Relaxed structures: Cu2CdSnTe4

In Cu2CdSnTe4, one Cu atom in 8 was replaced by Zn or Pd. All runs used one cell of 32 atoms, in which the atoms and the lattice relaxed.

Cu2CdSnTe4 (I-42m), relaxed in PBEsol (VASP):
{"group": "I-42m", "cell": {"a": 6.239, "c": 12.179}, "sites": [["Cd", "2a", 0, 0, 0], ["Cu", "4d", 0, 0.5, 0.25], ["Sn", "2b", 0, 0, 0.5], ["Te", "8i", 0.2496, 0.2496, 0.8564]]}

Cu2CdSnTe4 (I-42m), relaxed in TPSS (VASP):
{"group": "I-42m", "cell": {"a": 6.326, "c": 12.332}, "sites": [["Cd", "2a", 0, 0, 0], ["Cu", "4d", 0, 0.5, 0.25], ["Sn", "2b", 0, 0, 0.5], ["Te", "8i", 0.2482, 0.2482, 0.3572]]}

Cu2CdSnTe4 (I-42m), relaxed in PBE (CP2K):
{"group": "I-42m", "cell": {"a": 6.4, "c": 12.504}, "sites": [["Cd", "2a", 0, 0, 0], ["Cu", "4d", 0, 0.5, 0.25], ["Sn", "2b", 0, 0, 0.5], ["Te", "8i", 0.2493, 0.2493, 0.3576]]}

Zn substituting for Cu in Cu2CdSnTe4 (I-42m), 1 in 8, relaxed in PBEsol (VASP):
{"group": "I-4", "cell": {"a": 8.866, "c": 24.399}, "sites": [["Cd", "8g", 0.2456, 0.7497, 0.8735], ["Cu", "2a", 0, 0, 0], ["Cu", "2c", 0, 0.5, 0.25], ["Cu", "2d", 0, 0.5, 0.75], ["Cu", "4e", 0, 0, 0.2494], ["Cu", "4f", 0, 0.5, 0.5027], ["Sn", "8g", 0.2456, 0.2518, 0.8738], ["Te", "8g", 0.0004, 0.7494, 0.1972], ["Te", "8g", 0.0012, 0.7513, 0.9469], ["Te", "8g", 0.0012, 0.7427, 0.4447], ["Te", "8g", 0.0014, 0.2496, 0.6979], ["Zn", "2b", 0, 0, 0.5]]}

Zn substituting for Cu in Cu2CdSnTe4 (I-42m), 1 in 8, relaxed in PBE (CP2K):
{"group": "I-4", "cell": {"a": 9.096, "c": 25.049}, "sites": [["Cd", "8g", 0.2452, 0.7494, 0.8734], ["Cu", "2a", 0, 0, 0], ["Cu", "2c", 0, 0.5, 0.25], ["Cu", "2d", 0, 0.5, 0.75], ["Cu", "4e", 0, 0, 0.2494], ["Cu", "4f", 0, 0.5, 0.5025], ["Sn", "8g", 0.2461, 0.2519, 0.874], ["Te", "8g", 0.0001, 0.2496, 0.6971], ["Te", "8g", 0.0005, 0.7511, 0.9462], ["Te", "8g", 0.001, 0.7438, 0.4442], ["Te", "8g", 0.0015, 0.7493, 0.1963], ["Zn", "2b", 0, 0, 0.5]]}

Pd substituting for Cu in Cu2CdSnTe4 (I-42m), 1 in 8, spin-polarized, relaxed in PBEsol (VASP):
{"group": "I-4", "cell": {"a": 8.794, "c": 24.625}, "sites": [["Cd", "8g", 0.2456, 0.7512, 0.8743], ["Cu", "2a", 0, 0, 0], ["Cu", "2c", 0, 0.5, 0.25], ["Cu", "2d", 0, 0.5, 0.75], ["Cu", "4e", 0, 0, 0.2518], ["Cu", "4f", 0, 0.5, 0.5002], ["Pd", "2b", 0, 0, 0.5], ["Sn", "8g", 0.247, 0.7482, 0.1257], ["Te", "8g", 0.0007, 0.749, 0.696], ["Te", "8g", 0.0012, 0.2481, 0.1979], ["Te", "8g", 0.0026, 0.2496, 0.9467], ["Te", "8g", 0.0034, 0.7463, 0.4453]]}

Pd substituting for Cu in Cu2CdSnTe4 (I-42m), 1 in 8, spin-polarized, relaxed in TPSS (VASP):
{"group": "I-4", "cell": {"a": 8.925, "c": 24.884}, "sites": [["Cd", "8g", 0.2462, 0.7506, 0.8744], ["Cu", "2a", 0, 0, 0], ["Cu", "2c", 0, 0.5, 0.25], ["Cu", "2d", 0, 0.5, 0.75], ["Cu", "4e", 0, 0, 0.2518], ["Cu", "4f", 0, 0.5, 0.5002], ["Pd", "2b", 0, 0, 0.5], ["Sn", "8g", 0.2465, 0.748, 0.1256], ["Te", "8g", 0.0002, 0.2481, 0.1976], ["Te", "8g", 0.0016, 0.7464, 0.4452], ["Te", "8g", 0.0027, 0.749, 0.6957], ["Te", "8g", 0.0041, 0.2496, 0.9463]]}

Pd substituting for Cu in Cu2CdSnTe4 (I-42m), 1 in 8, spin-polarized, relaxed in PBE (CP2K):
{"group": "I-4", "cell": {"a": 9.021, "c": 25.291}, "sites": [["Cd", "8g", 0.2458, 0.7505, 0.8743], ["Cu", "2a", 0, 0, 0], ["Cu", "2c", 0, 0.5, 0.25], ["Cu", "2d", 0, 0.5, 0.75], ["Cu", "4e", 0, 0, 0.2504], ["Cu", "4f", 0, 0.5, 0.5001], ["Pd", "2b", 0, 0, 0.5], ["Sn", "8g", 0.248, 0.7489, 0.1258], ["Te", "8g", 0.0005, 0.2489, 0.197], ["Te", "8g", 0.0011, 0.7497, 0.6958], ["Te", "8g", 0.0022, 0.7466, 0.4447], ["Te", "8g", 0.0029, 0.2497, 0.9461]]}
